Relaxed structures: Sc2IrPt

One point defect at a time was put into Sc2IrPt: Ir vacancy; Pt vacancy; H interstitial. The perfect cell has 32 atoms. Its lattice was held, and the atoms relaxed.

Sc2IrPt (Cmmm), relaxed in r2SCAN:
{"group": "Cmmm", "cell": {"a": 6.402, "b": 6.661, "c": 3.214}, "sites": [["Ir", "2c", 0, 0.5, 0.5], ["Pt", "2d", 0, 0, 0.5], ["Sc", "4e", 0.25, 0.25, 0]]}

Sc2IrPt (Cmmm), relaxed in PBEsol:
{"group": "Cmmm", "cell": {"a": 6.357, "b": 6.603, "c": 3.195}, "sites": [["Ir", "2c", 0, 0.5, 0.5], ["Pt", "2d", 0, 0, 0.5], ["Sc", "4e", 0.25, 0.25, 0]]}

A neutral Ir vacancy in Sc2IrPt (Cmmm), 32-atom cell, relaxed in r2SCAN:
{"group": "Fmmm", "cell": {"a": 12.803, "b": 12.858, "c": 13.322}, "sites": [["Ir", "4a", 0, 0, 0], ["Ir", "8d", 0.25, 0, 0.25], ["Ir", "8f", 0.25, 0.25, 0.25], ["Ir", "8h", 0, 0.2497, 0], ["Pt", "8c", 0, 0.25, 0.25], ["Pt", "8e", 0.25, 0.25, 0], ["Pt", "8g", 0.2487, 0, 0], ["Pt", "8i", 0, 0, 0.2494], ["Sc", "32p", 0.1235, 0.1238, 0.377], ["Sc", "32p", 0.1251, 0.1251, 0.1249]]}

A neutral Ir vacancy in Sc2IrPt (Cmmm), 32-atom cell, relaxed in PBEsol:
{"group": "Fmmm", "cell": {"a": 12.714, "b": 12.778, "c": 13.207}, "sites": [["Ir", "4a", 0, 0, 0], ["Ir", "8d", 0.25, 0, 0.25], ["Ir", "8f", 0.25, 0.25, 0.25], ["Ir", "8h", 0, 0.2492, 0], ["Pt", "8c", 0, 0.25, 0.25], ["Pt", "8e", 0.25, 0.25, 0], ["Pt", "8g", 0.248, 0, 0], ["Pt", "8i", 0, 0, 0.2486], ["Sc", "32p", 0.1234, 0.1236, 0.3771], ["Sc", "32p", 0.1251, 0.1253, 0.125]]}

A neutral Pt vacancy in Sc2IrPt (Cmmm), 32-atom cell, relaxed in r2SCAN:
{"group": "Fmmm", "cell": {"a": 12.803, "b": 12.858, "c": 13.322}, "sites": [["Ir", "8c", 0, 0.25, 0.25], ["Ir", "8e", 0.25, 0.25, 0], ["Ir", "8g", 0.2493, 0, 0], ["Ir", "8i", 0, 0, 0.2499], ["Pt", "4a", 0, 0, 0], ["Pt", "8d", 0.25, 0, 0.25], ["Pt", "8f", 0.25, 0.25, 0.25], ["Pt", "8h", 0, 0.2489, 0], ["Sc", "32p", 0.1227, 0.1221, 0.3778], ["Sc", "32p", 0.1256, 0.1258, 0.1255]]}

A neutral Pt vacancy in Sc2IrPt (Cmmm), 32-atom cell, relaxed in PBEsol:
{"group": "Fmmm", "cell": {"a": 12.714, "b": 12.778, "c": 13.207}, "sites": [["Ir", "8c", 0, 0.25, 0.25], ["Ir", "8e", 0.25, 0.25, 0], ["Ir", "8g", 0.2487, 0, 0], ["Ir", "8i", 0, 0, 0.2494], ["Pt", "4a", 0, 0, 0], ["Pt", "8d", 0.25, 0, 0.25], ["Pt", "8f", 0.25, 0.25, 0.25], ["Pt", "8h", 0, 0.2481, 0], ["Sc", "32p", 0.1226, 0.1221, 0.3779], ["Sc", "32p", 0.1257, 0.1258, 0.1256]]}

A neutral H interstitial in Sc2IrPt (Cmmm), 32-atom cell, relaxed in r2SCAN:
{"group": "Fmm2", "cell": {"a": 12.803, "b": 12.858, "c": 13.322}, "sites": [["H", "4a", 0, 0, 0.259], ["Ir", "4a", 0, 0, 0.3882], ["Ir", "4a", 0, 0, 0.8752], ["Ir", "8b", 0.25, 0.25, 0.1289], ["Ir", "8c", 0, 0.2491, 0.3774], ["Ir", "8d", 0.2487, 0, 0.1277], ["Pt", "4a", 0, 0, 0.1107], ["Pt", "4a", 0, 0, 0.6227], ["Pt", "8b", 0.25, 0.25, 0.372], ["Pt", "8c", 0, 0.2484, 0.1296], ["Pt", "8d", 0.2489, 0, 0.3784], ["Sc", "16e", 0.1247, 0.1242, 0.7515], ["Sc", "16e", 0.1253, 0.1248, 0.2516], ["Sc", "16e", 0.126, 0.1266, 0.9999], ["Sc", "16e", 0.1266, 0.127, 0.5035]]}

A neutral H interstitial in Sc2IrPt (Cmmm), 32-atom cell, relaxed in PBEsol:
{"group": "Fmm2", "cell": {"a": 12.714, "b": 12.778, "c": 13.207}, "sites": [["H", "4a", 0, 0, 0.2569], ["Ir", "4a", 0, 0, 0.3887], ["Ir", "4a", 0, 0, 0.8758], ["Ir", "8b", 0.25, 0.25, 0.1293], ["Ir", "8c", 0, 0.249, 0.3775], ["Ir", "8d", 0.2488, 0, 0.1278], ["Pt", "4a", 0, 0, 0.1102], ["Pt", "4a", 0, 0, 0.6231], ["Pt", "8b", 0.25, 0.25, 0.3718], ["Pt", "8c", 0, 0.2486, 0.1293], ["Pt", "8d", 0.2488, 0, 0.3783], ["Sc", "16e", 0.1247, 0.1241, 0.7516], ["Sc", "16e", 0.125, 0.1246, 0.2517], ["Sc", "16e", 0.1262, 0.1268, 0.9999], ["Sc", "16e", 0.1266, 0.127, 0.5037]]}
